MnZrF6 (R-3)

MnZrF6 was modelled from CoHfF6 (R-3) by replacing Co by Cd, then replacing Hf by Zr, then replacing Cd by Mn.

The geometry is from PBEsol (GPAW, 600 eV cutoff) under symmetry constraints. Single-point runs followed with the hybrid PBE0 (VASP) and PBEsol+U (VASP; U = 3.9 eV on Mn d, U = 5 eV on Zn d).

Computing times, on virtual CPUs of a shared AMD EPYC server
Method | k-points | One run
PBEsol (GPAW) | 6×6×6 | 2.2 min on 6 CPUs
PBEsol+U (VASP) | 6×6×6 | not given
r2SCAN (VASP) | 6×6×6 | not given
mBEEF (VASP) | 6×6×6 | not given
PBE0 (VASP) | 3×3×3 | not given
HSE06 (VASP) | 3×3×3 | not given
One run is the wall time to compute the 8-atom cell from scratch, at fixed geometry with those k-points, plus any analysis of its bands, orbitals and charges, which differs between methods. Semilocal runs correct the energies, forces and stresses of HSE06 (VASP) for a coarse k-mesh, and a single run's time leaves them out.

The PBE0 k-mesh misses a band edge, which was reached by a step of 0.12 eV along the PBEsol bands. The formation energy's elemental references include antiferromagnetic fcc Mn. PBE0 is a global hybrid on PBE. PBE0 typically makes a semiconductor's gap 0.5 eV too wide. The spins were started parallel, and another order may lie lower.

The crystal is trigonal (R-3). Its primitive cell in POSCAR format:
MnZrF6
1.0
2.8983 1.6733 4.7482
-2.8983 1.6733 4.7482
0 -3.3467 4.7482
F Mn Zr
6 1 1
Direct
0.2364 0.2761 0.7438
0.7636 0.7239 0.2562
0.2761 0.7438 0.2364
0.7239 0.2562 0.7636
0.7438 0.2364 0.2761
0.2562 0.7636 0.7239
0 0 0
0.5 0.5 0.5

At 0 K, PBEsol in the program Quantum ESPRESSO finds no imaginary vibration at the zone centre. The hybrid HSE06 in the program VASP relaxes the crystal into a higher symmetry, or very nearly so.

Property | PBEsol | PBE0 | PBEsol+U
Band gap (eV) | 2.40 | 6.43 | 4.55
Formation energy (eV/atom) | −3.183 | n/a | n/a
Spin moment per atom (μB) | 0.62 | 0.62 | 0.63
Volume per atom (Å³) | 17.27 | n/a | n/a

In PBEsol the valence edge is mainly Mn d; the conduction edge is mainly Mn d and Zr d. Local-orbital PBEsol+U in the program SIESTA disagrees on the volume per atom, giving 14.64 Å³. r2SCAN in the program VASP disagrees on the volume per atom, giving 15.62 Å³.

A sample of this composition has been made, with a cell that fits Fm-3m (Han et al., 2016).